Computed properties of Zr12O3N (P312)

This crystal was derived from Ti3O (P-31c) by replacing Ti by Zr, then replacing 25% of the O by N in an ordered pattern.

Structure relaxed by r2SCAN in the program VASP. Relaxed separately: PBEsol (Quantum ESPRESSO), the machine-learned potential MACE-MPA-0 and vdW-DF3-opt1 (Quantum ESPRESSO).

Computing times, on virtual CPUs of a shared Intel Xeon server
Method | k-points | One run
r2SCAN (VASP) | 7×7×3 | not given
PBEsol (Quantum ESPRESSO) | 7×7×3 | 2.3 min on 8 CPUs
vdW-DF3-opt1 (Quantum ESPRESSO) | 7×7×3 | 3.5 min on 8 CPUs
MACE-MPA-0 | n/a | under 1 s on 1 CPU
One run is the wall time to compute the 16-atom cell from scratch, at fixed geometry with those k-points, plus any analysis of its bands, orbitals and charges, which differs between methods.

vdW-DF3-opt1 is a nonlocal van der Waals functional of the third generation, whose exchange and kernel were fitted together to molecular dimers. The density of states is a broadened average over interpolated bands, and can be 20% or more from the value at the Fermi level itself.

Property | r2SCAN | PBEsol | MACE-MPA-0 | vdW-DF3-opt1
Formation energy (eV/atom) | −1.409 | −1.346 | −1.295 | n/a
Volume per atom (Å³) | 18.08 | 17.53 | 18.21 | 17.64
Bulk modulus (GPa) | n/a | n/a | 134 | n/a
Density of states within 0.4 eV of E_F (states/eV per atom) | 0.54 | 0.65 | n/a | 0.64

It has no band gap in r2SCAN, and the states at the Fermi level are mainly Zr d.

At 0 K, MACE-MPA-0 finds no imaginary vibration in a supercell of 64 atoms.

The crystal is trigonal (P312). Its primitive cell in POSCAR format:
Zr12O3N
1.0
5.6844 0 0
-2.8422 4.9228 0
0 0 10.3386
N O Zr
1 3 12
Direct
0 0 0.25
0 0 0.75
0.3333 0.6667 0.25
0.6667 0.3333 0.75
0.9941 0.328 0.6217
0.0069 0.6766 0.3774
0.672 0.6661 0.6217
0.3234 0.3303 0.3774
0.3339 0.0059 0.6217
0.6697 0.9931 0.3774
0.672 0.0059 0.8783
0.3234 0.9931 0.1226
0.3339 0.328 0.8783
0.6697 0.6766 0.1226
0.9941 0.6661 0.8783
0.0069 0.3303 0.1226